WPBi (Pmn21)

WPBi was built from WSbBi (Pmn21; itself made from CrSb2 by substitution) by replacing Sb by P.

The geometry is from PBE (420 eV cutoff) under symmetry constraints. Values from the machine-learned potential PET-OMAD-S follow a separate relaxation.

Computing times, on virtual CPUs of a shared Intel Xeon (Granite Rapids) server
Method | k-points | One run
PBE | 11×5×6 | 2.2 min on 1 CPU
PET-OMAD-S | n/a | under 1 s on 1 CPU
One run is the wall time to compute the 6-atom cell from scratch, at fixed geometry with those k-points, plus any analysis of its bands, orbitals and charges, which differs between methods.

A machine-learned potential finds that this structure, once disturbed, distorts and gains at least 68 meV per atom. The density of states is a broadened average over interpolated bands, and can be 20% or more from the value at the Fermi level itself. The formation energy's elemental references include orthorhombic P.

Property | PBE | PET-OMAD-S
Formation energy (eV/atom) | 0.280 | 0.268
Volume per atom (Å³) | 21.37 | 20.47
Bulk modulus (GPa) | n/a | 116
Density of states at E_F (states/eV per atom) | 0.55 | n/a

It has no band gap in PBE, and the states at the Fermi level are mainly W d.

At 0 K, PET-OMAD-S finds no imaginary vibration in a supercell of 12 atoms. In PBE it is unstable against its elements.

The crystal is orthorhombic, Pmn21 (No. 31), with a = 3.160 Å, b = 6.542 Å, c = 6.204 Å. Its sites are P 2a (0, 0.405, 0.205); W 2a (0, 0.702, 0.970); Bi 2a (0, 0.130, 0.825).